Triclinic CrAl2S4 from first principles

This crystal was built from CrV2S4 (C2/m) by replacing V by Al.

PBEsol: plane-wave DFT, gave the structure
r2SCAN: meta-GGA DFT, at the PBEsol geometry

Computing times, on virtual CPUs of a shared Intel Xeon server
Method | k-points | One run
PBEsol | 6×6×6 | 2.8 min on 4 CPUs
r2SCAN | 6×6×6 | 83 s on 6 CPUs
HSE06 | 6×6×6 | 4.4 min on 12 CPUs
PBEsol+DMFT (w2dynamics) | 10×6×6 | not given
One run is the wall time to compute the 14-atom cell from scratch, at fixed geometry with those k-points, plus any analysis of its bands, orbitals and charges, which differs between methods. DMFT's k-points and times are for primitive cells, which can have fewer atoms, and one run covers its bands and all the iterations of its loop.

The formation energy's elemental references include the S8 molecule. The density of states is a broadened average over interpolated bands, and can be 20% or more from the value at the Fermi level itself. Bulk CrAl2S4 was computed with one antiparallel order, which can lower its symmetry. At its relaxed geometry under PBEsol, the parallel order ends about 40 meV per magnetic atom higher, and no other order was tried.

Property | PBEsol | r2SCAN
Band gap (eV) | 0.00 | 0.22
Formation energy (eV/atom) | −0.906 | n/a
Volume per atom (Å³) | 16.95 | n/a
Density of states within 0.4 eV of E_F (states/eV per atom) | 0.24 | n/a

It has no band gap in PBEsol, and the states at the Fermi level are mainly Cr d. Dynamical mean-field theory (PBEsol+DMFT in w2dynamics; U = 4.5 eV and J = 0.7 eV on Cr d; a static U of 3 eV on S p) describes the paramagnet at 600 K. Such results depend on U and J, and a gap is typically 0.6 eV off. The paramagnet is an insulator, whose states are 56% Cr d just below the gap and 58% just above. It has a gap of about 0.4 eV and unscreened d moments of up to 3.9 μB.

The machine-learned potential SevenNet-0 relaxes the crystal into a higher symmetry, or very nearly so.

The crystal is triclinic (P-1). Its 14-atom cell in fractional coordinates:
a, b, c = 6.819, 6.981, 6.594 Å; α, β, γ = 77.4°, 62.64°, 108.9°
S 0.8023 0.8272 0.4478
S 0.1977 0.1728 0.5522
S 0.7025 0.1776 0.0183
S 0.2975 0.8224 0.9817
S 0.8023 0.3272 0.4478
S 0.1977 0.6728 0.5522
S 0.7025 0.6776 0.0183
S 0.2975 0.3224 0.9817
Al 0.2487 0.9969 0.2795
Al 0.7513 0.0031 0.7205
Al 0.2487 0.4969 0.2795
Al 0.7513 0.5031 0.7205
Cr 0 0 0
Cr 0 0.5 0